Computed properties of Hf3TaS2Se6 (P2/m)

The starting structure is that of HfSe2 (P-3m1), with 1/4 of the Se replaced by S and 1/4 of the Hf replaced by Ta in one ordered arrangement.

How was it computed?
The geometry is from r2SCAN+D3(BJ) (our DFT code, 500 eV cutoff) under symmetry constraints. Single-point runs followed with the hybrid HSE06+D3(BJ) (our DFT code). Values from rVV10 (our DFT code) follow a separate relaxation.

Computing times, on virtual CPUs of a shared AMD EPYC server
Method | k-points | One run
r2SCAN+D3(BJ) (our DFT code) | 3×8×3 | 97 s on 1 CPU
r2SCAN+D3(BJ) (VASP) | 3×8×3 | not given
rVV10 (our DFT code) | 3×8×3 | 54 s on 1 CPU
r2SCAN+SOC (our DFT code) | 3×8×3 | 77 s on 4 CPUs
HSE06+D3(BJ) (our DFT code) | 3×8×3 | 90 s on 6 CPUs
One run is the wall time to compute the 12-atom cell from scratch, at fixed geometry with those k-points, plus any analysis of its bands, orbitals and charges, which differs between methods.

The formation energy's elemental references include the S8 molecule. HSE06+D3(BJ) tends to make a metal's bands too wide and its moments too large, so a GGA is often nearer to measurement. The density of states is a broadened average over interpolated bands, and can be 20% or more from the value at the Fermi level itself.

Where are the atoms?
data_Hf3TaS2Se6
_symmetry_space_group_name_H-M 'P2/m'
_symmetry_Int_Tables_number 10
_cell_length_a 8.797
_cell_length_b 3.643
_cell_length_c 8.847
_cell_angle_alpha 90
_cell_angle_beta 91.59
_cell_angle_gamma 90
loop_
_atom_site_label
_atom_site_fract_x
_atom_site_fract_y
_atom_site_fract_z
S1 0.7007 0 0.0309
Se1 0.4638 0.5 0.2976
Se2 0.207 0 0.548
Se3 0.0316 0.5 0.2078
Hf1 0.2489 0 0.2491
Hf2 0.5 0.5 0
Ta1 0 0.5 0.5

What does the calculation predict?
Property | r2SCAN+D3(BJ) | HSE06+D3(BJ) | rVV10
Formation energy (eV/atom) | −1.452 | n/a | −1.223
Volume per atom (Å³) | 23.62 | n/a | 24.17
Bulk modulus (GPa) | n/a | n/a | 38
Density of states within 0.4 eV of E_F (states/eV per atom) | 0.28 | 0.23 | 0.31
Shear modulus (GPa) | n/a | n/a | 25

It has no band gap in r2SCAN+D3(BJ), and the states at the Fermi level are mainly Ta d and Hf d. It has none in HSE06+D3(BJ) either.

What is known of its stability?
At 0 K, rVV10 finds no imaginary vibration at the zone centre.